KSrAs (P4/nmm)

This crystal was modelled from KSrSb (P4/nmm) by replacing Sb by As.

We optimised the atoms and lattice with plane-wave HSE06 in VASP, keeping the symmetry. For comparison we relaxed it with r2SCAN (VASP) and the machine-learned potential PET-OMAD-S+D3(BJ).

Computing times, on virtual CPUs of a shared Intel Xeon server
Method | k-points | One run
HSE06 (VASP) | 3×3×2 | 4.6 min on 1 CPU
r2SCAN (VASP) | 5×5×3 | 2 min on 1 CPU
LAK (VASP) | 5×5×3 | 4.3 min on 1 CPU
TASK (VASP) | 5×5×3 | 8 min on 1 CPU
DD-RSH-CAM (VASP) | 3×3×2 | 2.5 min on 2 CPUs
HSE06+BSE (VASP) | 5×5×4 | 18 min on 16 CPUs
PET-OMAD-S+D3(BJ) | n/a | under 1 s on 1 CPU
One run is the wall time to compute the 6-atom cell from scratch, at fixed geometry with those k-points, plus any analysis of its bands, orbitals and charges, which differs between methods. One run of DD-RSH-CAM (VASP) leaves out the run for its permittivity. Semilocal runs correct the energies, forces and stresses of HSE06 (VASP) for a coarse k-mesh, and a single run's time leaves them out. The time of a method with +BSE in its name includes its semilocal bands and screening, but not the run whose gap it borrows.

A machine-learned potential finds that this structure, once disturbed, distorts and gains at least 19 meV per atom. Optical values are for the mean permittivity over polarisations, from direct transitions, broadened by 0.1 eV or more, and lack excitons, local fields and phonons. They have a k-mesh of their own (10×10×6), which can leave them a few per cent off. For HSE06 they come from its own bands, often on a coarser mesh. The onset of absorption is not the band gap. In tests on known crystals, it was typically 23% too low in PBEsol and 8% too low in r2SCAN, but 9% too high with the hybrid HSE06. In tests on transparent crystals, the index at 589 nm was typically 11% too high in PBEsol and 6% too high in r2SCAN, and 3 or 4% off with the hybrid HSE06. The HSE06 k-mesh is coarse, which can put its gap about 0.05 eV off.

The crystal is tetragonal, P4/nmm (No. 129, origin choice 1), with a = 5.441 Å, c = 7.771 Å. Its sites are K 2c (1/2, 0, 0.388); Sr 2a (0, 0, 0); As 2c (0, 1/2, 0.194).

Property | Method and value
Band gap (eV) | HSE06 gives 1.47, r2SCAN gives 1.32
Formation energy (eV/atom) | HSE06 gives −0.874, r2SCAN gives −0.963, PET-OMAD-S+D3(BJ) gives −0.784
Volume per atom (Å³) | HSE06 gives 38.35, r2SCAN gives 38.18, PET-OMAD-S+D3(BJ) gives 34.62
Onset of strong absorption (10 per μm), in eV | HSE06 gives 2.53, r2SCAN gives 2.29
Reflectance at 589 nm (%) | HSE06 gives 22.6, r2SCAN gives 25.4
Refractive index at 589 nm | HSE06 gives 2.80, r2SCAN gives 3.00

In HSE06 the gap is indirect; the conduction edge is mainly As s and K s. TASK in the program VASP disagrees on the band gap, giving 2.91 eV. PBEsol in the program VASP disagrees on the band gap, giving 0.84 eV.

At 0 K, PBEsol in the program VASP finds a vibration that is very soft or unstable, though LDA in the program GPAW finds no imaginary vibration at the zone centre.